Relaxed structures: InGaS2

Biaxial strain was applied to InGaS2 in the (0001) plane. Positive strain is tensile. Indices refer to the conventional cell of the ordered crystal (P-6m2). The atoms and the rest of the lattice relaxed, so that the only stress is the imposed one.

InGaS2 (P-6m2), -1% biaxial strain in the (0001) plane, relaxed in PBE+D3(BJ) (GPAW):
{"group": "P-6m2", "cell": {"a": 3.696, "c": 15.922}, "sites": [["Ga", "2g", 0, 0, 0.0772], ["In", "2h", "1/3", "2/3", 0.4128], ["S", "2g", 0, 0, 0.332], ["S", "2h", "1/3", "2/3", 0.1434]]}

InGaS2 (P-6m2), +1% biaxial strain in the (0001) plane, relaxed in PBE+D3(BJ) (GPAW):
{"group": "P-6m2", "cell": {"a": 3.77, "c": 15.732}, "sites": [["Ga", "2g", 0, 0, 0.0782], ["In", "2h", "1/3", "2/3", 0.4116], ["S", "2g", 0, 0, 0.3326], ["S", "2h", "1/3", "2/3", 0.1427]]}

InGaS2 (P-6m2), +2% biaxial strain in the (0001) plane, relaxed in PBE+D3(BJ) (GPAW):
{"group": "P-6m2", "cell": {"a": 3.808, "c": 15.628}, "sites": [["Ga", "2g", 0, 0, 0.0787], ["In", "2h", "1/3", "2/3", 0.4109], ["S", "2g", 0, 0, 0.3328], ["S", "2h", "1/3", "2/3", 0.1424]]}

InGaS2 (P-6m2), +2% biaxial strain in the (0001) plane, other dimensions held, relaxed in PBE+D3(BJ) (GPAW):
{"group": "P-6m2", "cell": {"a": 3.808, "c": 15.828}, "sites": [["Ga", "2g", 0, 0, 0.0779], ["In", "2h", "1/3", "2/3", 0.4119], ["S", "2g", 0, 0, 0.3345], ["S", "2h", "1/3", "2/3", 0.141]]}
